Relaxed structures: Mn5Ir

In Mn5Ir, every Ir atom was replaced by Cu, Rh, Pt or Au. Each began in the structure of Mn5Ir, and the atoms and the lattice relaxed within its symmetry.

Mn5Ir (Cmmm), spin-polarized, relaxed in PBEsol:
{"group": "Cmmm", "cell": {"a": 3.6, "b": 10.627, "c": 3.597}, "sites": [["Ir", "2c", 0, 0.5, 0.5], ["Mn", "2a", 0, 0, 0], ["Mn", "4i", 0, 0.3277, 0], ["Mn", "4j", 0, 0.1699, 0.5]]}

Mn5Cu (Cmmm), spin-polarized, relaxed in r2SCAN:
{"group": "Cmmm", "cell": {"a": 3.921, "b": 11.034, "c": 3.896}, "sites": [["Cu", "2c", 0, 0.5, 0.5], ["Mn", "2a", 0, 0, 0], ["Mn", "4i", 0, 0.3387, 0], ["Mn", "4j", 0, 0.167, 0.5]]}

Mn5Cu (Cmmm), spin-polarized, relaxed in PBEsol:
{"group": "Cmmm", "cell": {"a": 3.54, "b": 10.292, "c": 3.56}, "sites": [["Cu", "2c", 0, 0.5, 0.5], ["Mn", "2a", 0, 0, 0], ["Mn", "4i", 0, 0.3317, 0], ["Mn", "4j", 0, 0.1714, 0.5]]}

Mn5Rh (Cmmm), spin-polarized, relaxed in PBEsol:
{"group": "Cmmm", "cell": {"a": 3.597, "b": 10.605, "c": 3.589}, "sites": [["Mn", "2a", 0, 0, 0], ["Mn", "4i", 0, 0.3274, 0], ["Mn", "4j", 0, 0.1707, 0.5], ["Rh", "2c", 0, 0.5, 0.5]]}

Mn5Pt (Cmmm), spin-polarized, relaxed in r2SCAN:
{"group": "Cmmm", "cell": {"a": 3.888, "b": 11.547, "c": 3.895}, "sites": [["Mn", "2a", 0, 0, 0], ["Mn", "4i", 0, 0.3348, 0], ["Mn", "4j", 0, 0.1672, 0.5], ["Pt", "2c", 0, 0.5, 0.5]]}

Mn5Au (Cmmm), spin-polarized, relaxed in r2SCAN:
{"group": "Cmmm", "cell": {"a": 4.011, "b": 11.427, "c": 4.009}, "sites": [["Au", "2c", 0, 0.5, 0.5], ["Mn", "2a", 0, 0, 0], ["Mn", "4i", 0, 0.3326, 0], ["Mn", "4j", 0, 0.1706, 0.5]]}

Mn5Au (Cmmm), spin-polarized, relaxed in PBEsol:
{"group": "Cmmm", "cell": {"a": 3.647, "b": 10.874, "c": 3.662}, "sites": [["Au", "2c", 0, 0.5, 0.5], ["Mn", "2a", 0, 0, 0], ["Mn", "4i", 0, 0.3261, 0], ["Mn", "4j", 0, 0.1765, 0.5]]}
